Relaxed structures: AuCu2Cl3

In AuCu2Cl3, every Cl atom was replaced by Br or I. Each began in the structure of AuCu2Cl3, and the atoms and the lattice relaxed within its symmetry.

AuCu2Br3 (P3m1), held on the lattice of AuCu2Cl3, relaxed in PBEsol (VASP):
{"group": "P3m1", "cell": {"a": 3.636, "c": 20.755}, "sites": [["Au", "1b", "1/3", "2/3", 0.1045], ["Au", "1b", "1/3", "2/3", 0.4494], ["Br", "1b", "1/3", "2/3", 0.3345], ["Br", "1b", "1/3", "2/3", 0.6799], ["Br", "1b", "1/3", "2/3", 0.9895], ["Br", "1c", "2/3", "1/3", 0.1802], ["Br", "1c", "2/3", "1/3", 0.5253], ["Br", "1c", "2/3", "1/3", 0.8349], ["Cu", "1b", "1/3", "2/3", 0.7881], ["Cu", "1c", "2/3", "1/3", 0.2877], ["Cu", "1c", "2/3", "1/3", 0.6329], ["Cu", "1c", "2/3", "1/3", 0.9431]]}
